Relaxed structures: BN

Films of BN with (110) faces were cut to different thicknesses. Each has the bulk's composition, and bare surfaces. The in-plane lattice was held at the bulk's, and all atoms relaxed.

The (110) surface of BN (F-43m), 5.1 Å film, relaxed in r2SCAN (VASP):
8
Lattice="3.6133 0 0 0 2.555 0 0 0 16.8325" pbc="T T F"
N 0.995 0 6.509
B 1.658 1.277 6.728
B 0.004 0 7.671
N 2.763 1.277 7.725
N 0.956 0 9.108
B 1.811 1.277 9.161
B 3.464 0 10.104
N 2.802 1.277 10.323

The (110) surface of BN (F-43m), 6.4 Å film, relaxed in r2SCAN (VASP):
10
Lattice="3.6133 0 0 0 2.555 0 0 0 18.11" pbc="T T F"
N 0.985 0 6.498
B 1.646 1.277 6.71
B 0.019 0 7.725
N 2.753 1.277 7.748
N 0.922 0 9.055
B 1.822 1.277 9.055
B 0.019 0 10.385
N 2.753 1.277 10.362
B 1.646 1.277 11.4
N 0.985 0 11.612

The (110) surface of BN (F-43m), 7.7 Å film, relaxed in r2SCAN (VASP):
12
Lattice="3.6133 0 0 0 2.555 0 0 0 19.3874" pbc="T T F"
N 0.981 0 6.502
B 1.643 1.277 6.714
B 0.011 0 7.717
N 2.748 1.277 7.743
N 0.924 0 9.059
B 1.823 1.277 9.072
B 0.016 0 10.315
N 2.73 1.277 10.328
N 0.942 0 11.644
B 1.817 1.277 11.671
B 3.45 0 12.674
N 2.788 1.277 12.885
